Relaxed structures: MgZn5S5Te

In MgZn5S5Te, one S atom in 15 (site 5 of 5) was replaced by As, Br or I. All runs used one cell of 36 atoms, in which the atoms and the lattice relaxed.

MgZn5S5Te (P3m1), relaxed in r2SCAN:
{"group": "P3m1", "cell": {"a": 3.928, "c": 19.336}, "sites": [["Mg", "1a", 0, 0, 0.0159], ["S", "1a", 0, 0, 0.3757], ["S", "1b", "1/3", "2/3", 0.2177], ["S", "1b", "1/3", "2/3", 0.5343], ["S", "1c", "2/3", "1/3", 0.0595], ["S", "1c", "2/3", "1/3", 0.6922], ["Te", "1a", 0, 0, 0.8715], ["Zn", "1a", 0, 0, 0.4969], ["Zn", "1b", "1/3", "2/3", 0.3387], ["Zn", "1b", "1/3", "2/3", 0.6554], ["Zn", "1c", "2/3", "1/3", 0.1805], ["Zn", "1c", "2/3", "1/3", 0.8116]]}

MgZn5S5Te (P3m1), relaxed in PBEsol:
{"group": "P3m1", "cell": {"a": 3.901, "c": 19.249}, "sites": [["Mg", "1a", 0, 0, 0.9843], ["S", "1a", 0, 0, 0.6242], ["S", "1b", "1/3", "2/3", 0.4658], ["S", "1b", "1/3", "2/3", 0.7818], ["S", "1c", "2/3", "1/3", 0.3083], ["S", "1c", "2/3", "1/3", 0.9396], ["Te", "1a", 0, 0, 0.1289], ["Zn", "1a", 0, 0, 0.5031], ["Zn", "1b", "1/3", "2/3", 0.3449], ["Zn", "1b", "1/3", "2/3", 0.661], ["Zn", "1c", "2/3", "1/3", 0.1892], ["Zn", "1c", "2/3", "1/3", 0.8188]]}

MgZn5S5Te (P3m1), relaxed in r2SCAN+D4:
{"group": "P3m1", "cell": {"a": 3.913, "c": 19.263}, "sites": [["Mg", "1a", 0, 0, 0.0158], ["S", "1a", 0, 0, 0.3757], ["S", "1b", "1/3", "2/3", 0.2177], ["S", "1b", "1/3", "2/3", 0.5343], ["S", "1c", "2/3", "1/3", 0.0595], ["S", "1c", "2/3", "1/3", 0.6921], ["Te", "1a", 0, 0, 0.8716], ["Zn", "1a", 0, 0, 0.497], ["Zn", "1b", "1/3", "2/3", 0.3388], ["Zn", "1b", "1/3", "2/3", 0.6554], ["Zn", "1c", "2/3", "1/3", 0.1806], ["Zn", "1c", "2/3", "1/3", 0.8115]]}

As substituting for S (site 5 of 5) in MgZn5S5Te (P3m1), 1 in 15, spin-polarized, relaxed in r2SCAN:
{"group": "P31m", "cell": {"a": 6.795, "c": 19.531}, "sites": [["As", "1a", 0, 0, 0.6244], ["Mg", "1a", 0, 0, 0.9818], ["Mg", "2b", "1/3", "2/3", 0.981], ["S", "2b", "1/3", "2/3", 0.6246], ["S", "3c", 0, 0.3367, 0.4637], ["S", "3c", 0, 0.3367, 0.7843], ["S", "3c", 0, 0.6675, 0.941], ["S", "3c", 0, 0.668, 0.3068], ["Te", "1a", 0, 0, 0.1275], ["Te", "2b", "1/3", "2/3", 0.1274], ["Zn", "1a", 0, 0, 0.5034], ["Zn", "2b", "1/3", "2/3", 0.5042], ["Zn", "3c", 0, 0.3355, 0.3461], ["Zn", "3c", 0, 0.3358, 0.6621], ["Zn", "3c", 0, 0.6667, 0.1903], ["Zn", "3c", 0, 0.6689, 0.8186]]}

As substituting for S (site 5 of 5) in MgZn5S5Te (P3m1), 1 in 15, spin-polarized, relaxed in PBEsol:
{"group": "P31m", "cell": {"a": 6.748, "c": 19.446}, "sites": [["As", "1a", 0, 0, 0.6243], ["Mg", "1a", 0, 0, 0.9822], ["Mg", "2b", "1/3", "2/3", 0.9812], ["S", "2b", "1/3", "2/3", 0.6244], ["S", "3c", 0, 0.3365, 0.464], ["S", "3c", 0, 0.3368, 0.7836], ["S", "3c", 0, 0.6676, 0.94], ["S", "3c", 0, 0.6682, 0.3074], ["Te", "1a", 0, 0, 0.1278], ["Te", "2b", "1/3", "2/3", 0.1276], ["Zn", "1a", 0, 0, 0.5031], ["Zn", "2b", "1/3", "2/3", 0.5043], ["Zn", "3c", 0, 0.3356, 0.3464], ["Zn", "3c", 0, 0.3368, 0.6619], ["Zn", "3c", 0, 0.6667, 0.1911], ["Zn", "3c", 0, 0.669, 0.8181]]}

As substituting for S (site 5 of 5) in MgZn5S5Te (P3m1), 1 in 15, spin-polarized, relaxed in r2SCAN+D4:
{"group": "P31m", "cell": {"a": 6.768, "c": 19.458}, "sites": [["As", "1a", 0, 0, 0.6244], ["Mg", "1a", 0, 0, 0.982], ["Mg", "2b", "1/3", "2/3", 0.9811], ["S", "2b", "1/3", "2/3", 0.6246], ["S", "3c", 0, 0.3366, 0.4638], ["S", "3c", 0, 0.3368, 0.7842], ["S", "3c", 0, 0.6675, 0.941], ["S", "3c", 0, 0.6681, 0.3068], ["Te", "1a", 0, 0, 0.1273], ["Te", "2b", "1/3", "2/3", 0.1271], ["Zn", "1a", 0, 0, 0.5033], ["Zn", "2b", "1/3", "2/3", 0.5042], ["Zn", "3c", 0, 0.3355, 0.3461], ["Zn", "3c", 0, 0.336, 0.6621], ["Zn", "3c", 0, 0.6667, 0.1903], ["Zn", "3c", 0, 0.6691, 0.8186]]}

As substituting for S (site 5 of 5) in MgZn5S5Te (P3m1), 1 in 15, spin-polarized, relaxed in HSE06:
{"group": "P31m", "cell": {"a": 6.829, "c": 19.643}, "sites": [["As", "1a", 0, 0, 0.6242], ["Mg", "1a", 0, 0, 0.9819], ["Mg", "2b", "1/3", "2/3", 0.9811], ["S", "2b", "1/3", "2/3", 0.6246], ["S", "3c", 0, 0.3366, 0.7849], ["S", "3c", 0, 0.3368, 0.4634], ["S", "3c", 0, 0.6674, 0.9419], ["S", "3c", 0, 0.668, 0.3062], ["Te", "1a", 0, 0, 0.1267], ["Te", "2b", "1/3", "2/3", 0.1265], ["Zn", "1a", 0, 0, 0.503], ["Zn", "2b", "1/3", "2/3", 0.5041], ["Zn", "3c", 0, 0.3355, 0.3457], ["Zn", "3c", 0, 0.3365, 0.6627], ["Zn", "3c", 0, 0.6667, 0.1896], ["Zn", "3c", 0, 0.6688, 0.8195]]}

Br substituting for S (site 5 of 5) in MgZn5S5Te (P3m1), 1 in 15, relaxed in r2SCAN:
{"group": "P31m", "cell": {"a": 6.888, "c": 19.42}, "sites": [["Br", "1a", 0, 0, 0.6246], ["Mg", "1a", 0, 0, 0.9854], ["Mg", "2b", "1/3", "2/3", 0.9852], ["S", "2b", "1/3", "2/3", 0.6224], ["S", "3c", 0, 0.3337, 0.7855], ["S", "3c", 0, 0.335, 0.4636], ["S", "3c", 0, 0.667, 0.9429], ["S", "3c", 0, 0.6674, 0.3068], ["Te", "1a", 0, 0, 0.1294], ["Te", "2b", "1/3", "2/3", 0.1293], ["Zn", "1a", 0, 0, 0.4869], ["Zn", "2b", "1/3", "2/3", 0.4986], ["Zn", "3c", 0, 0.335, 0.3412], ["Zn", "3c", 0, 0.3747, 0.6678], ["Zn", "3c", 0, 0.6658, 0.8224], ["Zn", "3c", 0, 0.6667, 0.1873]]}

Br substituting for S (site 5 of 5) in MgZn5S5Te (P3m1), 1 in 15, relaxed in PBEsol:
{"group": "P31m", "cell": {"a": 6.839, "c": 19.328}, "sites": [["Br", "1a", 0, 0, 0.3754], ["Mg", "1a", 0, 0, 0.0144], ["Mg", "2b", "1/3", "2/3", 0.0146], ["S", "2b", "1/3", "2/3", 0.3779], ["S", "3c", 0, 0.3326, 0.6927], ["S", "3c", 0, 0.333, 0.058], ["S", "3c", 0, 0.6648, 0.5362], ["S", "3c", 0, 0.6666, 0.215], ["Te", "1a", 0, 0, 0.8702], ["Te", "2b", "1/3", "2/3", 0.8703], ["Zn", "1a", 0, 0, 0.5125], ["Zn", "2b", "1/3", "2/3", 0.5011], ["Zn", "3c", 0, 0.3333, 0.8119], ["Zn", "3c", 0, 0.3343, 0.1783], ["Zn", "3c", 0, 0.6273, 0.3327], ["Zn", "3c", 0, 0.6652, 0.6584]]}

Br substituting for S (site 5 of 5) in MgZn5S5Te (P3m1), 1 in 15, relaxed in r2SCAN+D4:
{"group": "P31m", "cell": {"a": 6.861, "c": 19.343}, "sites": [["Br", "1a", 0, 0, 0.6246], ["Mg", "1a", 0, 0, 0.9854], ["Mg", "2b", "1/3", "2/3", 0.9852], ["S", "2b", "1/3", "2/3", 0.6223], ["S", "3c", 0, 0.3335, 0.7854], ["S", "3c", 0, 0.3351, 0.4637], ["S", "3c", 0, 0.667, 0.9429], ["S", "3c", 0, 0.6674, 0.307], ["Te", "1a", 0, 0, 0.1293], ["Te", "2b", "1/3", "2/3", 0.1293], ["Zn", "1a", 0, 0, 0.4869], ["Zn", "2b", "1/3", "2/3", 0.4986], ["Zn", "3c", 0, 0.335, 0.3413], ["Zn", "3c", 0, 0.3738, 0.6676], ["Zn", "3c", 0, 0.6658, 0.8222], ["Zn", "3c", 0, 0.6667, 0.1875]]}

Br substituting for S (site 5 of 5) in MgZn5S5Te (P3m1), 1 in 15, relaxed in HSE06:
{"group": "P31m", "cell": {"a": 6.922, "c": 19.557}, "sites": [["Br", "1a", 0, 0, 0.3751], ["Mg", "1a", 0, 0, 0.0142], ["Mg", "2b", "1/3", "2/3", 0.0144], ["S", "2b", "1/3", "2/3", 0.3771], ["S", "3c", 0, 0.3326, 0.6942], ["S", "3c", 0, 0.3329, 0.056], ["S", "3c", 0, 0.6648, 0.537], ["S", "3c", 0, 0.6661, 0.2138], ["Te", "1a", 0, 0, 0.8715], ["Te", "2b", "1/3", "2/3", 0.8715], ["Zn", "1a", 0, 0, 0.5139], ["Zn", "2b", "1/3", "2/3", 0.5014], ["Zn", "3c", 0, 0.3333, 0.8136], ["Zn", "3c", 0, 0.3341, 0.1763], ["Zn", "3c", 0, 0.626, 0.3317], ["Zn", "3c", 0, 0.6648, 0.6593]]}

I substituting for S (site 5 of 5) in MgZn5S5Te (P3m1), 1 in 15, relaxed in r2SCAN:
{"group": "P31m", "cell": {"a": 6.909, "c": 19.492}, "sites": [["I", "1a", 0, 0, 0.3753], ["Mg", "1a", 0, 0, 0.0138], ["Mg", "2b", "1/3", "2/3", 0.0143], ["S", "2b", "1/3", "2/3", 0.3773], ["S", "3c", 0, 0.3322, 0.6942], ["S", "3c", 0, 0.3325, 0.056], ["S", "3c", 0, 0.6632, 0.5382], ["S", "3c", 0, 0.6639, 0.2127], ["Te", "1a", 0, 0, 0.8705], ["Te", "2b", "1/3", "2/3", 0.8707], ["Zn", "1a", 0, 0, 0.5201], ["Zn", "2b", "1/3", "2/3", 0.5029], ["Zn", "3c", 0, 0.3331, 0.1761], ["Zn", "3c", 0, 0.3334, 0.8133], ["Zn", "3c", 0, 0.6121, 0.3293], ["Zn", "3c", 0, 0.6638, 0.6602]]}

I substituting for S (site 5 of 5) in MgZn5S5Te (P3m1), 1 in 15, relaxed in PBEsol:
{"group": "P31m", "cell": {"a": 6.859, "c": 19.398}, "sites": [["I", "1a", 0, 0, 0.3755], ["Mg", "1a", 0, 0, 0.0136], ["Mg", "2b", "1/3", "2/3", 0.0142], ["S", "2b", "1/3", "2/3", 0.3778], ["S", "3c", 0, 0.3322, 0.6936], ["S", "3c", 0, 0.3325, 0.057], ["S", "3c", 0, 0.663, 0.5379], ["S", "3c", 0, 0.6644, 0.2132], ["Te", "1a", 0, 0, 0.8701], ["Te", "2b", "1/3", "2/3", 0.8703], ["Zn", "1a", 0, 0, 0.5192], ["Zn", "2b", "1/3", "2/3", 0.5026], ["Zn", "3c", 0, 0.3333, 0.1768], ["Zn", "3c", 0, 0.3334, 0.8124], ["Zn", "3c", 0, 0.614, 0.3298], ["Zn", "3c", 0, 0.6641, 0.6598]]}

I substituting for S (site 5 of 5) in MgZn5S5Te (P3m1), 1 in 15, relaxed in r2SCAN+D4:
{"group": "P31m", "cell": {"a": 6.882, "c": 19.413}, "sites": [["I", "1a", 0, 0, 0.3754], ["Mg", "1a", 0, 0, 0.0138], ["Mg", "2b", "1/3", "2/3", 0.0143], ["S", "2b", "1/3", "2/3", 0.3775], ["S", "3c", 0, 0.3322, 0.694], ["S", "3c", 0, 0.3326, 0.056], ["S", "3c", 0, 0.663, 0.5381], ["S", "3c", 0, 0.6641, 0.2127], ["Te", "1a", 0, 0, 0.8706], ["Te", "2b", "1/3", "2/3", 0.8708], ["Zn", "1a", 0, 0, 0.5201], ["Zn", "2b", "1/3", "2/3", 0.5029], ["Zn", "3c", 0, 0.333, 0.1762], ["Zn", "3c", 0, 0.3334, 0.8131], ["Zn", "3c", 0, 0.6125, 0.3294], ["Zn", "3c", 0, 0.6639, 0.6601]]}

I substituting for S (site 5 of 5) in MgZn5S5Te (P3m1), 1 in 15, relaxed in HSE06:
{"group": "P31m", "cell": {"a": 6.944, "c": 19.61}, "sites": [["I", "1a", 0, 0, 0.6249], ["Mg", "1a", 0, 0, 0.9863], ["Mg", "2b", "1/3", "2/3", 0.9858], ["S", "2b", "1/3", "2/3", 0.623], ["S", "3c", 0, 0.336, 0.7879], ["S", "3c", 0, 0.3365, 0.4613], ["S", "3c", 0, 0.6674, 0.945], ["S", "3c", 0, 0.6678, 0.3049], ["Te", "1a", 0, 0, 0.1286], ["Te", "2b", "1/3", "2/3", 0.1285], ["Zn", "1a", 0, 0, 0.4802], ["Zn", "2b", "1/3", "2/3", 0.4972], ["Zn", "3c", 0, 0.3362, 0.3393], ["Zn", "3c", 0, 0.3876, 0.6712], ["Zn", "3c", 0, 0.6667, 0.1858], ["Zn", "3c", 0, 0.6667, 0.8249]]}
